MoSn3O8 (Cmmm)

The starting structure is that of SnO2 (P4_2/mnm), with 1/4 of the Sn replaced by Mo in one ordered arrangement.

Method
The geometry is from PBEsol (420 eV cutoff) under symmetry constraints. Single-point runs followed with r2SCAN. Values from the machine-learned potential SevenNet-l3i5 follow a separate relaxation.

Computing times, on virtual CPUs of a shared Intel Xeon (Granite Rapids) server
Method | k-points | One run
PBEsol | 7×7×5 | 32 s on 6 CPUs
r2SCAN | 7×7×5 | 2 min on 6 CPUs
HSE06 | 4×4×3 | 1.7 min on 6 CPUs
SevenNet-l3i5 | n/a | under 1 s on 1 CPU
One run is the wall time to compute the 12-atom cell from scratch, at fixed geometry with those k-points, plus any analysis of its bands, orbitals and charges, which differs between methods.

The density of states is a broadened average over interpolated bands, and can be 20% or more from the value at the Fermi level itself. PBEsol often misses the gap of magnetic compounds like this one. Bulk MoSn3O8 was computed with parallel spins. At its relaxed geometry under PBEsol, the lower of two antiparallel starts ends within 15 meV per magnetic atom, so the true order is left open.

Properties
Method | Formation energy (eV/atom) | Bulk modulus (GPa) | Density of states within 0.4 eV of E_F (states/eV per atom) | Shear modulus (GPa)
PBEsol | −1.728 | 188 | 0.26 | 87
SevenNet-l3i5 | n/a | 192 | n/a | 45
r2SCAN | n/a | n/a | 0.12 | n/a

Stability
At 0 K, PBEsol finds no imaginary vibration at the zone centre.

Structure
The crystal is orthorhombic (Cmmm). Its primitive cell in extended XYZ format, in Å:
12
Lattice="3.3448 -3.3451 0 3.3448 3.3451 0 0 0 6.459" pbc="T T T"
O 1.288 0 0
O 5.402 0 0
O 3.345 -1.277 4.78
O 3.345 1.277 4.78
O 1.364 0 3.229
O 5.326 0 3.229
O 3.345 -1.277 1.679
O 3.345 1.277 1.679
Mo 3.345 0 3.229
Sn 3.345 0 0
Sn 0 0 4.836
Sn 0 0 1.623